Computed properties of BaAsP2 (P-1)

BaAsP2 was built from BaP3 (C2/m) by replacing 33.3% of the P by As in an ordered pattern.

How was it computed?
The geometry is from HSE06 (VASP, 520 eV cutoff) under symmetry constraints. Values from r2SCAN (VASP) and the machine-learned potential PET-OMat-S follow a separate relaxation.

Computing times, on virtual CPUs of a shared AMD EPYC server
Method | k-points | One run
HSE06 (VASP) | 2×2×3 | 8.9 min on 1 CPU
r2SCAN (VASP) | 4×4×6 | 4.2 min on 2 CPUs
TPSS (VASP) | 4×4×6 | 7.3 min on 1 CPU
mBEEF (VASP) | 4×4×6 | 3.8 min on 2 CPUs
B3PW91 (VASP) | 2×2×3 | 2.9 min on 6 CPUs
PET-OMat-S | n/a | under 1 s on 1 CPU
One run is the wall time to compute the 8-atom cell from scratch, at fixed geometry with those k-points, plus any analysis of its bands, orbitals and charges, which differs between methods. Semilocal runs correct the energies, forces and stresses of HSE06 (VASP) and B3PW91 (VASP) for a coarse k-mesh, and a single run's time leaves them out.

The formation energy's elemental references include orthorhombic P. The HSE06 k-mesh is coarse, which can put its gap about 0.1 eV off.

Where are the atoms?
The crystal is triclinic (P-1). Its primitive cell in fractional coordinates:
a, b, c = 7.056, 7.097, 4.847 Å; α, β, γ = 108.94°, 108.79°, 67.19°
P 0.401 0.4159 0.0113
P 0.599 0.5841 0.9887
P 0.8167 0.3518 0.7193
P 0.1833 0.6482 0.2807
As 0.6436 0.1742 0.2821
As 0.3564 0.8258 0.7179
Ba 0.1624 0.1846 0.3199
Ba 0.8376 0.8154 0.6801

What does the calculation predict?
Method | Band gap (eV) | Formation energy (eV/atom) | Volume per atom (Å³) | Bulk modulus (GPa)
HSE06 | 1.13 | −0.755 | 25.77 | 42
r2SCAN | 0.76 | −0.804 | 26.05 | 43
PET-OMat-S | n/a | −0.643 | 26.54 | 39

In HSE06 the gap is indirect. PBEsol in the program VASP disagrees on the band gap, giving 0.29 eV. The hybrid B3PW91 in the program VASP disagrees on the band gap, giving 1.57 eV.

What is known of its stability?
At 0 K, PBEsol in the program VASP finds no imaginary vibration at the zone centre. Its HSE06 energy of mixing from BaP3 and BaAs3 in the C2/m structure is +12 meV/atom.